GaSbNAs (Pmn21)

This crystal was derived from GaAlNAs (Pmn21; itself made from GaAs by substitution) by replacing Al by In, then replacing In by Sb.

Method
Our DFT code relaxed the cell in r2SCAN, with our DFT code's soft PAW datasets, plane waves to 500 eV, Gaussian smearing of 0.1 eV. A copy was also relaxed with the hybrid HSE06 (our DFT code) and PBEsol (our DFT code).

Computing times, on virtual CPUs of a shared AMD EPYC server
Method | k-points | One run
r2SCAN (our DFT code) | 10×5×7 | 1.8 min on 1 CPU
r2SCAN (VASP) | 10×5×7 | not given
PBEsol (our DFT code) | 10×5×7 | 70 s on 1 CPU
r2SCAN+rVV10 (VASP) | 10×5×7 | not given
OFR2 (VASP) | 10×5×7 | not given
HSE06 (our DFT code) | 10×5×7 | 58 s on 8 CPUs
One run is the wall time to compute the 8-atom cell from scratch, at fixed geometry with those k-points, plus any analysis of its bands, orbitals and charges, which differs between methods.

A machine-learned potential finds that this structure, once disturbed, distorts and gains at least 68 meV per atom. Spin-orbit coupling is left out of the properties listed below, though the crystal holds Sb.

Properties
Property | r2SCAN | HSE06 | PBEsol
Band gap (eV) | 0.38 | 0.40 | 0.00
Formation energy (eV/atom) | 0.200 | 0.272 | 0.201
Volume per atom (Å³) | 19.71 | 19.56 | 19.46
Harmonic-mean electron mass (m_e) | 0.302 | 0.262 | n/a
Harmonic-mean hole mass (m_e) | 0.53 | 0.45 | n/a
Highest TO phonon at Γ (cm⁻¹) | 550 | 552 | 515

In r2SCAN the gap is indirect; the valence edge is mainly N p. In VASP, r2SCAN gives a band gap of 0.23 eV. Local-orbital rev-vdW-DF2 in the program CP2K has no result, as its relaxation didn't settle in 14 steps. The machine-learned potential PET-MAD-S 1.6 has no result, as it relaxes the crystal to another structure.

Stability
At 0 K, r2SCAN finds it unstable, with imaginary vibration at the zone centre (down to 177i cm⁻¹). In r2SCAN it is unstable against its elements.

Structure
Orthorhombic, Pmn21 (No. 31), with a = 4.110 Å, b = 7.322 Å, c = 5.240 Å
N 2a (0, 0.357, 0.736)
Sb 2a (0, 0.577, 0.070)
Ga 2a (0, 0.148, 0.961)
As 2a (0, 0.855, 0.733)

Ga has 3 As at 2.45 to 2.50 and 1 N at 1.94 Å; Sb has 1 As at 2.69 and 3 N at 2.28 to 2.37 Å.